Crystal record: SnHg3ZnS5 (R3m)

This crystal was modelled from CdHg3ZnS5 (R3m; itself made from HgS by substitution) by replacing Cd by Sn.

How was it computed?
r2SCAN: meta-GGA DFT, gave the structure
HSE06: hybrid DFT, relaxed for itself
PBEsol: plane-wave DFT, relaxed for itself

Computing times, on virtual CPUs of a shared AMD EPYC server
Method | k-points | One run
r2SCAN | 7×7×7 | 3.4 min on 1 CPU
PBEsol | 7×7×7 | 1.9 min on 1 CPU
HSE06 | 4×4×4 | 2.1 min on 2 CPUs
HSE12s+SOC | 4×4×4 | 4.3 min on 16 CPUs
One run is the wall time to compute the 10-atom cell from scratch, at fixed geometry with those k-points, plus any analysis of its bands, orbitals and charges, which differs between methods. Semilocal runs correct the energies, forces and stresses of HSE06 and HSE12s+SOC for a coarse k-mesh, and a single run's time leaves them out.

A machine-learned potential finds that this structure, once disturbed, distorts and gains at least 48 meV per atom. Spin-orbit coupling is left out of the properties listed below, though the crystal holds Hg. The formation energy's elemental references include the S8 molecule. The HSE06 k-mesh is coarse, which can put its gap about 0.05 eV off.

Where are the atoms?
The crystal is trigonal (R3m). Its primitive cell in fractional coordinates:
a, b, c = 4.091, 4.091, 18.043 Å; α, β, γ = 96.51°, 90°, 120°
S 0.0388 0.0777 0.1165
S 0.4542 0.9084 0.3626
S 0.8531 0.7062 0.5593
S 0.2515 0.503 0.7545
S 0.6505 0.301 0.9515
Zn 0.9944 0.9887 0.9831
Sn 0.3979 0.7958 0.1937
Hg 0.8049 0.6097 0.4146
Hg 0.2031 0.4061 0.6092
Hg 0.6017 0.2034 0.8051

What does the calculation predict?
Property | r2SCAN | HSE06 | PBEsol
Band gap (eV) | 0.32 | 0.86 | 0.06
Formation energy (eV/atom) | −0.327 | −0.329 | −0.280
Volume per atom (Å³) | 25.92 | 26.06 | 25.27
Harmonic-mean electron mass (m_e) | 0.086 | 0.137 | n/a
Harmonic-mean hole mass (m_e) | 0.23 | 0.33 | n/a
Highest TO phonon at Γ (cm⁻¹) | 311 | n/a | 309

In r2SCAN the gap is direct; the valence edge is mainly S p; the conduction edge is mainly Hg s and S s.

What is known of its stability?
At 0 K, r2SCAN finds it unstable, with imaginary vibration at the zone centre (down to 25i cm⁻¹).